Crystal record: KPbCl3 (Pm-3m)

KPbCl3 was modelled from CsCdCl3 (Pm-3m) by replacing Cs by K, then replacing Cd by Pb.

The geometry is from PBEsol (VASP, 450 eV cutoff) under symmetry constraints. Single-point runs followed with the hybrid HSE06@PBE (GPAW) and r2SCAN (GPAW). Values from the machine-learned potential PET-OMAD-S follow a separate relaxation.

Computing times, on virtual CPUs of a shared server
Method | k-points | One run
PBEsol (VASP) | 8×8×8 | not given
r2SCAN (GPAW) | 8×8×8 | 2.5 min on 2 CPUs
HSE06@PBE (GPAW) | 4×4×4 | 1.9 min on 2 CPUs
PET-OMAD-S | n/a | under 1 s on 1 CPU
One run is the wall time to compute the 5-atom cell from scratch, at fixed geometry with those k-points, plus any analysis of its bands, orbitals and charges, which differs between methods.

A machine-learned potential finds that this structure, once disturbed, distorts and gains at least 75 meV per atom. Spin-orbit coupling is left out of the properties listed below, though the crystal holds Pb.

The crystal is cubic (Pm-3m). Its primitive cell in POSCAR format:
KPbCl3
1.0
5.5936 0 0
0 5.5936 0
0 0 5.5936
Cl Pb K
3 1 1
Direct
0 0.5 0.5
0.5 0.5 0
0.5 0 0.5
0.5 0.5 0.5
0 0 0

Pb has 6 Cl at 2.80 Å.

Band gap (eV): PBEsol gives 1.83, HSE06@PBE gives 2.52, r2SCAN gives 2.27
Formation energy (eV/atom): PBEsol gives −1.429, PET-OMAD-S gives −1.430
Volume per atom (Å³): PBEsol gives 35.00, PET-OMAD-S gives 35.09
Bulk modulus (GPa): PBEsol gives 25, PET-OMAD-S gives 25
Harmonic-mean electron mass (m_e): PBEsol gives 0.248
Harmonic-mean hole mass (m_e): PBEsol gives 0.17
Shear modulus (GPa): PBEsol gives 9, PET-OMAD-S gives 9

In PBEsol the gap is direct; the valence edge is mainly Cl p and Pb s; the conduction edge is mainly Pb p.

At 0 K, PBEsol finds it unstable, with imaginary vibration at the zone centre (down to 68i cm⁻¹).